Relaxed structures: WMoS4

One point defect at a time was put into WMoS4: S vacancy (site 2 of 4); W-on-Mo antisite. The perfect cell has 36 atoms. Its lattice was held, and the atoms relaxed.

A neutral S vacancy (site 2 of 4) in WMoS4 (Pm), 36-atom cell, relaxed in PBE+D3(BJ):
35
Lattice="5.4671 6.3122 -0.0001 1.8227 -6.3122 -6.0187 -3.6444 6.3122 -6.0186" pbc="T T T"
S -0.853 -1.559 -10.492
S -0.832 1.528 -10.48
S 1.832 3.078 -10.482
S 1.852 6.299 -10.468
S 0.006 6.311 -7.654
S 2.729 -1.572 -7.554
S 2.727 1.573 -7.558
S -0.021 3.161 -7.587
S 5.466 3.164 -7.553
S -2.715 4.718 -7.599
S 2.735 4.754 -7.582
S 2.739 7.867 -7.585
S 0.002 0.003 -7.55
W -0.891 4.789 -6.065
Mo 1.763 6.315 -6.051
W -0.883 7.834 -6.064
Mo 1.839 -3.163 -5.993
W 4.557 -1.594 -6
Mo 1.823 0.003 -5.979
W -0.93 1.585 -5.993
W 4.552 1.578 -5.994
Mo 1.808 3.183 -6.015
W 4.539 4.746 -5.985
Mo -3.609 6.307 -6.029
Mo 1.826 9.447 -6.025
S -0.018 3.238 -4.459
S 2.67 7.862 -4.453
S 2.745 -1.586 -4.426
S -0.013 0.015 -4.418
S 2.725 1.602 -4.436
S 5.468 3.154 -4.428
S 2.663 4.775 -4.45
S 0.929 1.595 -1.573
S 3.633 3.146 -1.575
S 3.641 6.31 -1.548

A neutral W-on-Mo antisite in WMoS4 (Pm), 36-atom cell, relaxed in PBE+D3(BJ):
36
Lattice="5.4671 6.3122 -0.0001 1.8227 -6.3122 -6.0187 -3.6444 6.3122 -6.0186" pbc="T T T"
S -0.912 1.577 -10.464
S 1.82 3.151 -10.465
S 4.556 4.734 -10.464
S 1.823 6.311 -10.465
S 2.734 -1.579 -7.583
S 0.001 0.002 -7.582
S 2.735 1.579 -7.583
S 0.001 3.158 -7.582
S 5.466 3.159 -7.583
S -2.734 4.734 -7.584
S 2.734 4.735 -7.583
S 0.004 6.311 -7.584
S 2.734 7.891 -7.583
Mo 1.824 -3.154 -6.014
W 4.55 -1.584 -6.014
Mo 1.829 0 -6.015
W -0.916 1.58 -6.014
W 4.551 1.582 -6.014
Mo 1.828 3.156 -6.014
W -0.913 4.737 -6.014
W 4.551 4.736 -6.015
W -3.64 6.311 -6.014
Mo 1.829 6.313 -6.014
W -0.914 7.886 -6.014
Mo 1.823 9.466 -6.014
S 2.734 -1.579 -4.447
S 0.001 0.002 -4.449
S 2.735 1.578 -4.447
S 0.001 3.158 -4.448
S 5.465 3.159 -4.447
S 2.735 4.734 -4.447
S 0.004 6.311 -4.446
S 2.735 7.891 -4.447
S 0.91 1.577 -1.566
S 3.642 3.151 -1.565
S 3.644 6.311 -1.565
